Computed properties of PbSi5 (C2/m)

This crystal was derived from SnSi5 (C2/m; itself made from Si by substitution) by replacing Sn by Pb.

Method
Structure relaxed by PBEsol in the program VASP. Also run on that structure: r2SCAN (VASP). Relaxed separately: the machine-learned potential PET-OMat-S.

Computing times, on virtual CPUs of a shared server
Method | k-points | One run
PBEsol (VASP) | 8×4×8 | 3.3 min on 8 CPUs
r2SCAN (VASP) | 8×4×8 | 14 min on 4 CPUs
PET-OMat-S | n/a | under 1 s on 1 CPU
One run is the wall time to compute the 12-atom cell from scratch, at fixed geometry with those k-points, plus any analysis of its bands, orbitals and charges, which differs between methods.

Spin-orbit coupling is left out of the properties listed below, though the crystal holds Pb.

Properties
Band gap (eV): PBEsol gives 0.00, r2SCAN gives 0.16
Formation energy (eV/atom): PBEsol gives 0.191, PET-OMat-S gives 0.196
Volume per atom (Å³): PBEsol gives 22.71, PET-OMat-S gives 23.32
Bulk modulus (GPa): PET-OMat-S gives 68

It has no band gap in PBEsol.

Stability
At 0 K, PET-OMat-S finds no imaginary vibration in a supercell of 24 atoms. In PBEsol it is unstable against its elements.

Structure
Monoclinic, C2/m (No. 12), with a = 17.564 Å, b = 3.986 Å, c = 7.995 Å, β = 103.1°
Si 4i (0.3859, 0, 0.078), 4i (0.3842, 0, 0.557), 4i (0.3083, 0, 0.278), 4i (0.0375, 0, 0.892), 4i (0.0394, 0, 0.396)
Pb 4i (0.7104, 0, 0.229)